Hexagonal V3Cu4 from first principles

This crystal was derived from V3Pd4 (P6/mmm) by replacing Pd by Cu.

r2SCAN: meta-GGA DFT, gave the structure
HSE06: hybrid DFT, relaxed for itself
PBEsol: plane-wave DFT, relaxed for itself
PET-MAD-S 1.6: machine-learned potential, relaxed for itself

Computing times, on virtual CPUs of a shared AMD EPYC server
Method | k-points | One run
r2SCAN | 9×9×7 | 42 s on 1 CPU
PBEsol | 9×9×7 | 28 s on 1 CPU
r2SCAN+SOC | 9×9×7 | 94 s on 1 CPU
HISS | 7×7×6 | 37 s on 4 CPUs
HSE06 | 7×7×6 | 45 s on 4 CPUs
PET-MAD-S 1.6 | n/a | under 1 s on 1 CPU
One run is the wall time to compute the 7-atom cell from scratch, at fixed geometry with those k-points, plus any analysis of its bands, orbitals and charges, which differs between methods.

The resistivity is only the part that phonons cause in a perfect, ordered crystal, by the Boltzmann equation with harmonic phonons and no thermal expansion. In tests, half of 74 compounds measured 1.1 to 2 times r2SCAN's value, or 1.2 to 2.1 times PBEsol's, in part from their defects. A quarter measured more, carbides often several times as much, and a few about a third less than was computed. The mean over directions is the inverse of the mean conductivity, and is near a polycrystal's value. HSE06 tends to make a metal's bands too wide and its moments too large, so a GGA is often nearer to measurement. The density of states is a broadened average over interpolated bands, and can be 20% or more from the value at the Fermi level itself.

The crystal is hexagonal, P6/mmm (No. 191), with a = 4.607 Å, c = 4.793 Å. Its sites are V 3f (0, 1/2, 0); Cu 2d (1/3, 2/3, 1/2), 2e (0, 0, 0.263).

At 0 K, r2SCAN finds no imaginary vibration in a supercell of 189 atoms, though PET-MAD-S 1.6 finds almost no stiffness against one strain. In r2SCAN it is unstable against its elements.

Property | r2SCAN | HSE06 | PBEsol | PET-MAD-S 1.6
Formation energy (eV/atom) | 0.239 | 0.251 | 0.223 | 0.319
Volume per atom (Å³) | 12.58 | 12.75 | 12.39 | 12.67
Resistivity from phonons at 300 K (mean over directions), in μΩ cm | 43.8 | n/a | 39.4 | n/a
Bulk modulus (GPa) | n/a | n/a | 164 | n/a
Density of states at E_F (states/eV per atom) | 0.65 | 0.41 | 0.68 | n/a
Shear modulus (GPa) | n/a | n/a | 38 | n/a

It has no band gap in r2SCAN, and the states at the Fermi level are mainly V d. It has none in HISS or HSE06 either.